Relaxed structures: SrCl2

In SrCl2, every Sr atom was replaced by Ca or Ba. Each began in the structure of SrCl2, and the atoms and the lattice relaxed within its symmetry.

SrCl2 (Fm-3m), relaxed in revPBE+D3 (SIESTA):
{"group": "Fm-3m", "cell": {"a": 7.067}, "sites": [["Cl", "8c", 0.25, 0.25, 0.25], ["Sr", "4a", 0, 0, 0]]}

CaCl2 (Fm-3m), relaxed in PBEsol (GPAW):
{"group": "Fm-3m", "cell": {"a": 6.623}, "sites": [["Ca", "4a", 0, 0, 0], ["Cl", "8c", 0.25, 0.25, 0.25]]}

CaCl2 (Fm-3m), relaxed in PBE+D3(BJ) (Quantum ESPRESSO):
{"group": "Fm-3m", "cell": {"a": 6.656}, "sites": [["Ca", "4a", 0, 0, 0], ["Cl", "8c", 0.25, 0.25, 0.25]]}

CaCl2 (Fm-3m), relaxed in revPBE+D3 (SIESTA):
{"group": "Fm-3m", "cell": {"a": 6.755}, "sites": [["Ca", "4a", 0, 0, 0], ["Cl", "8c", 0.25, 0.25, 0.25]]}

BaCl2 (Fm-3m), relaxed in PBEsol (GPAW):
{"group": "Fm-3m", "cell": {"a": 7.245}, "sites": [["Ba", "4a", 0, 0, 0], ["Cl", "8c", 0.25, 0.25, 0.25]]}

BaCl2 (Fm-3m), relaxed in revPBE+D3 (SIESTA):
{"group": "Fm-3m", "cell": {"a": 7.421}, "sites": [["Ba", "4a", 0, 0, 0], ["Cl", "8c", 0.25, 0.25, 0.25]]}

BaCl2 (Fm-3m), held on the lattice of SrCl2, relaxed in PBEsol (GPAW):
{"group": "Fm-3m", "cell": {"a": 6.905}, "sites": [["Ba", "4a", 0, 0, 0], ["Cl", "8c", 0.25, 0.25, 0.25]]}

BaCl2 (Fm-3m), held on the lattice of SrCl2, relaxed in PBE+D3(BJ) (Quantum ESPRESSO):
{"group": "Fm-3m", "cell": {"a": 6.952}, "sites": [["Ba", "4a", 0, 0, 0], ["Cl", "8c", 0.25, 0.25, 0.25]]}

BaCl2 (Fm-3m), held on the lattice of SrCl2, relaxed in revPBE+D3 (SIESTA):
{"group": "Fm-3m", "cell": {"a": 7.067}, "sites": [["Ba", "4a", 0, 0, 0], ["Cl", "8c", 0.25, 0.25, 0.25]]}
